Relaxed structures: Ga4Al4Te3Se5

In Ga4Al4Te3Se5, one Te atom in 9 (site 1 of 3) was replaced by P, As or Sb. All runs used one cell of 48 atoms, in which the atoms and the lattice relaxed.

Ga4Al4Te3Se5 (P3m1), relaxed in r2SCAN+D3(BJ):
{"group": "P3m1", "cell": {"a": 3.874, "c": 33.156}, "sites": [["Al", "1a", 0, 0, 0.5358], ["Al", "1b", "1/3", "2/3", 0.2083], ["Al", "1c", "2/3", "1/3", 0.7146], ["Al", "1c", "2/3", "1/3", 0.792], ["Ga", "1a", 0, 0, 0.0301], ["Ga", "1a", 0, 0, 0.4609], ["Ga", "1a", 0, 0, 0.957], ["Ga", "1b", "1/3", "2/3", 0.2827], ["Se", "1a", 0, 0, 0.1758], ["Se", "1a", 0, 0, 0.682], ["Se", "1a", 0, 0, 0.8244], ["Se", "1b", "1/3", "2/3", 0.9237], ["Se", "1c", "2/3", "1/3", 0.4273], ["Te", "1a", 0, 0, 0.3233], ["Te", "1b", "1/3", "2/3", 0.0705], ["Te", "1c", "2/3", "1/3", 0.5765]]}

Ga4Al4Te3Se5 (P3m1), relaxed in rVV10:
{"group": "P3m1", "cell": {"a": 3.955, "c": 32.992}, "sites": [["Al", "1a", 0, 0, 0.5365], ["Al", "1b", "1/3", "2/3", 0.2079], ["Al", "1c", "2/3", "1/3", 0.7142], ["Al", "1c", "2/3", "1/3", 0.7924], ["Ga", "1a", 0, 0, 0.0308], ["Ga", "1a", 0, 0, 0.4603], ["Ga", "1a", 0, 0, 0.9558], ["Ga", "1b", "1/3", "2/3", 0.2837], ["Se", "1a", 0, 0, 0.1748], ["Se", "1a", 0, 0, 0.6809], ["Se", "1a", 0, 0, 0.8254], ["Se", "1b", "1/3", "2/3", 0.9215], ["Se", "1c", "2/3", "1/3", 0.4255], ["Te", "1a", 0, 0, 0.3253], ["Te", "1b", "1/3", "2/3", 0.0723], ["Te", "1c", "2/3", "1/3", 0.5777]]}

P substituting for Te (site 1 of 3) in Ga4Al4Te3Se5 (P3m1), 1 in 9, spin-polarized, relaxed in r2SCAN+D3(BJ):
{"group": "P31m", "cell": {"a": 6.694, "c": 32.695}, "sites": [["Al", "1a", 0, 0, 0.4679], ["Al", "2b", "1/3", "2/3", 0.4682], ["Al", "3c", 0, 0.3333, 0.2084], ["Al", "3c", 0, 0.3333, 0.2869], ["Al", "3c", 0, 0.6694, 0.788], ["Ga", "1a", 0, 0, 0.0411], ["Ga", "1a", 0, 0, 0.5437], ["Ga", "1a", 0, 0, 0.967], ["Ga", "2b", "1/3", "2/3", 0.0412], ["Ga", "2b", "1/3", "2/3", 0.5441], ["Ga", "2b", "1/3", "2/3", 0.9671], ["Ga", "3c", 0, 0.6933, 0.7123], ["P", "1a", 0, 0, 0.6804], ["Se", "1a", 0, 0, 0.1754], ["Se", "1a", 0, 0, 0.3201], ["Se", "1a", 0, 0, 0.8223], ["Se", "2b", "1/3", "2/3", 0.1754], ["Se", "2b", "1/3", "2/3", 0.3201], ["Se", "2b", "1/3", "2/3", 0.8204], ["Se", "3c", 0, 0.3319, 0.578], ["Se", "3c", 0, 0.6668, 0.0751], ["Te", "2b", "1/3", "2/3", 0.6753], ["Te", "3c", 0, 0.3337, 0.4267], ["Te", "3c", 0, 0.6664, 0.9259]]}

P substituting for Te (site 1 of 3) in Ga4Al4Te3Se5 (P3m1), 1 in 9, spin-polarized, relaxed in rVV10:
{"group": "P31m", "cell": {"a": 6.834, "c": 32.558}, "sites": [["Al", "1a", 0, 0, 0.4668], ["Al", "2b", "1/3", "2/3", 0.467], ["Al", "3c", 0, 0.3334, 0.2079], ["Al", "3c", 0, 0.3334, 0.2871], ["Al", "3c", 0, 0.6695, 0.7885], ["Ga", "1a", 0, 0, 0.0425], ["Ga", "1a", 0, 0, 0.544], ["Ga", "1a", 0, 0, 0.9665], ["Ga", "2b", "1/3", "2/3", 0.0426], ["Ga", "2b", "1/3", "2/3", 0.5443], ["Ga", "2b", "1/3", "2/3", 0.9667], ["Ga", "3c", 0, 0.6966, 0.7114], ["P", "1a", 0, 0, 0.678], ["Se", "1a", 0, 0, 0.1743], ["Se", "1a", 0, 0, 0.321], ["Se", "1a", 0, 0, 0.8238], ["Se", "2b", "1/3", "2/3", 0.1743], ["Se", "2b", "1/3", "2/3", 0.321], ["Se", "2b", "1/3", "2/3", 0.8218], ["Se", "3c", 0, 0.3319, 0.5793], ["Se", "3c", 0, 0.6668, 0.0776], ["Te", "2b", "1/3", "2/3", 0.6742], ["Te", "3c", 0, 0.3337, 0.4251], ["Te", "3c", 0, 0.6664, 0.9246]]}

As substituting for Te (site 1 of 3) in Ga4Al4Te3Se5 (P3m1), 1 in 9, spin-polarized, relaxed in r2SCAN+D3(BJ):
{"group": "P31m", "cell": {"a": 6.686, "c": 32.85}, "sites": [["Al", "1a", 0, 0, 0.4669], ["Al", "2b", "1/3", "2/3", 0.467], ["Al", "3c", 0, 0.3333, 0.2083], ["Al", "3c", 0, 0.3333, 0.2864], ["Al", "3c", 0, 0.67, 0.7894], ["As", "1a", 0, 0, 0.6749], ["Ga", "1a", 0, 0, "1/24"], ["Ga", "1a", 0, 0, 0.5424], ["Ga", "1a", 0, 0, 0.9679], ["Ga", "2b", "1/3", "2/3", 0.0418], ["Ga", "2b", "1/3", "2/3", 0.5425], ["Ga", "2b", "1/3", "2/3", 0.968], ["Ga", "3c", 0, 0.6943, 0.7142], ["Se", "1a", 0, 0, 0.1754], ["Se", "1a", 0, 0, 0.3196], ["Se", "1a", 0, 0, 0.8239], ["Se", "2b", "1/3", "2/3", 0.1754], ["Se", "2b", "1/3", "2/3", 0.3195], ["Se", "2b", "1/3", "2/3", 0.8217], ["Se", "3c", 0, 0.3327, 0.5763], ["Se", "3c", 0, 0.6668, 0.0755], ["Te", "2b", "1/3", "2/3", 0.6762], ["Te", "3c", 0, 0.3335, 0.4256], ["Te", "3c", 0, 0.6664, 0.927]]}

As substituting for Te (site 1 of 3) in Ga4Al4Te3Se5 (P3m1), 1 in 9, spin-polarized, relaxed in rVV10:
{"group": "P31m", "cell": {"a": 6.825, "c": 32.747}, "sites": [["Al", "1a", 0, 0, 0.4656], ["Al", "2b", "1/3", "2/3", 0.4657], ["Al", "3c", 0, 0.3333, 0.2078], ["Al", "3c", 0, 0.3333, 0.2866], ["Al", "3c", 0, 0.6696, 0.7901], ["As", "1a", 0, 0, 0.6728], ["Ga", "1a", 0, 0, 0.0431], ["Ga", "1a", 0, 0, 0.5423], ["Ga", "1a", 0, 0, 0.9675], ["Ga", "2b", "1/3", "2/3", 0.0432], ["Ga", "2b", "1/3", "2/3", 0.5425], ["Ga", "2b", "1/3", "2/3", 0.9677], ["Ga", "3c", 0, 0.6952, 0.7136], ["Se", "1a", 0, 0, 0.1744], ["Se", "1a", 0, 0, 0.3204], ["Se", "1a", 0, 0, 0.8253], ["Se", "2b", "1/3", "2/3", 0.1744], ["Se", "2b", "1/3", "2/3", 0.3204], ["Se", "2b", "1/3", "2/3", 0.8232], ["Se", "3c", 0, 0.3325, 0.5774], ["Se", "3c", 0, 0.6668, 0.0781], ["Te", "2b", "1/3", "2/3", 0.6748], ["Te", "3c", 0, 0.3335, 0.4239], ["Te", "3c", 0, 0.6663, 0.9258]]}

Sb substituting for Te (site 1 of 3) in Ga4Al4Te3Se5 (P3m1), 1 in 9, spin-polarized, relaxed in r2SCAN+D3(BJ):
{"group": "P31m", "cell": {"a": 6.703, "c": 33.012}, "sites": [["Al", "1a", 0, 0, 0.4652], ["Al", "2b", "1/3", "2/3", 0.4651], ["Al", "3c", 0, 0.3334, 0.208], ["Al", "3c", 0, 0.3334, 0.2857], ["Al", "3c", 0, 0.6676, 0.7913], ["Ga", "1a", 0, 0, 0.0426], ["Ga", "1a", 0, 0, 0.5404], ["Ga", "1a", 0, 0, 0.9692], ["Ga", "2b", "1/3", "2/3", 0.0426], ["Ga", "2b", "1/3", "2/3", 0.5403], ["Ga", "2b", "1/3", "2/3", 0.9692], ["Ga", "3c", 0, 0.6814, 0.7166], ["Sb", "1a", 0, 0, 0.6714], ["Se", "1a", 0, 0, 0.1754], ["Se", "1a", 0, 0, 0.3185], ["Se", "1a", 0, 0, 0.8245], ["Se", "2b", "1/3", "2/3", 0.1754], ["Se", "2b", "1/3", "2/3", 0.3185], ["Se", "2b", "1/3", "2/3", 0.8238], ["Se", "3c", 0, 0.3333, 0.574], ["Se", "3c", 0, 0.6667, 0.0761], ["Te", "2b", "1/3", "2/3", 0.6773], ["Te", "3c", 0, 0.3333, 0.4242], ["Te", "3c", 0, 0.6666, 0.9286]]}

Sb substituting for Te (site 1 of 3) in Ga4Al4Te3Se5 (P3m1), 1 in 9, spin-polarized, relaxed in rVV10:
{"group": "P31m", "cell": {"a": 6.843, "c": 32.874}, "sites": [["Al", "1a", 0, 0, 0.4639], ["Al", "2b", "1/3", "2/3", 0.464], ["Al", "3c", 0, 0.3333, 0.2075], ["Al", "3c", 0, 0.3333, 0.286], ["Al", "3c", 0, 0.6676, 0.7921], ["Ga", "1a", 0, 0, 0.0439], ["Ga", "1a", 0, 0, 0.5404], ["Ga", "1a", 0, 0, 0.9687], ["Ga", "2b", "1/3", "2/3", 0.0439], ["Ga", "2b", "1/3", "2/3", 0.5405], ["Ga", "2b", "1/3", "2/3", 0.9687], ["Ga", "3c", 0, 0.6834, 0.7159], ["Sb", "1a", 0, 0, 0.6693], ["Se", "1a", 0, 0, 0.1743], ["Se", "1a", 0, 0, 0.3195], ["Se", "1a", 0, 0, 0.8261], ["Se", "2b", "1/3", "2/3", 0.1743], ["Se", "2b", "1/3", "2/3", 0.3194], ["Se", "2b", "1/3", "2/3", 0.8253], ["Se", "3c", 0, 0.3331, 0.5752], ["Se", "3c", 0, 0.6667, 0.0786], ["Te", "2b", "1/3", "2/3", 0.6759], ["Te", "3c", 0, 0.3334, 0.4225], ["Te", "3c", 0, 0.6665, 0.9271]]}
